La4Zn3 (R-3)

La4Zn3 was derived from La4In3 (R-3) by replacing In by Zn.

PBEsol: plane-wave DFT (our DFT code), gave the structure
HSE06: hybrid DFT (our DFT code), relaxed for itself
PET-MAD-S 1.6: machine-learned potential, relaxed for itself
r2SCAN: meta-GGA DFT (our DFT code), relaxed for itself

Computing times, on virtual CPUs of a shared AMD EPYC server
Method | k-points | One run
PBEsol (our DFT code) | 5×5×5 | 69 s on 1 CPU
r2SCAN (our DFT code) | 5×5×5 | 62 s on 1 CPU
HSE06 (our DFT code) | 5×5×5 | 44 s on 12 CPUs
HISS (our DFT code) | 5×5×5 | 64 s on 12 CPUs
PET-MAD-S 1.6 | n/a | under 1 s on 1 CPU
One run is the wall time to compute the 14-atom cell from scratch, at fixed geometry with those k-points, plus any analysis of its bands, orbitals and charges, which differs between methods.

HSE06 tends to make a metal's bands too wide and its moments too large, so a GGA is often nearer to measurement. The density of states is a broadened average over interpolated bands, and can be 20% or more from the value at the Fermi level itself.

data_La4Zn3
_symmetry_space_group_name_H-M 'R-3'
_symmetry_Int_Tables_number 148
_cell_length_a 13.979
_cell_length_b 13.979
_cell_length_c 6.424
_cell_angle_alpha 90
_cell_angle_beta 90
_cell_angle_gamma 120
loop_
_atom_site_label
_atom_site_fract_x
_atom_site_fract_y
_atom_site_fract_z
Zn1 0.2287 0.0507 0.3065
La1 0 0 0
La2 0 0 0.5
La3 0.2032 0.2568 0.1827

At 0 K, PBEsol finds it unstable, with imaginary vibration at the zone centre (down to 37i cm⁻¹).

Property | PBEsol | HSE06 | PET-MAD-S 1.6 | r2SCAN
Formation energy (eV/atom) | −0.200 | −0.237 | −0.250 | −0.242
Volume per atom (Å³) | 25.89 | 28.08 | 27.09 | 27.34
Bulk modulus (GPa) | 46 | n/a | 39 | 43
Density of states within 0.4 eV of E_F (states/eV per atom) | 1.10 | 0.93 | n/a | 1.06
Shear modulus (GPa) | 16 | n/a | 11 | 14
Debye temperature from elasticity (K) | 173 | n/a | 142 | 164
Highest phonon at Γ (cm⁻¹) | 134 | n/a | 128 | 126

It has no band gap in PBEsol, and the states at the Fermi level are mainly La d. It has none in HSE06 or HISS either. PBEsol in the program GPAW has no result, as it didn't converge within the allowed steps.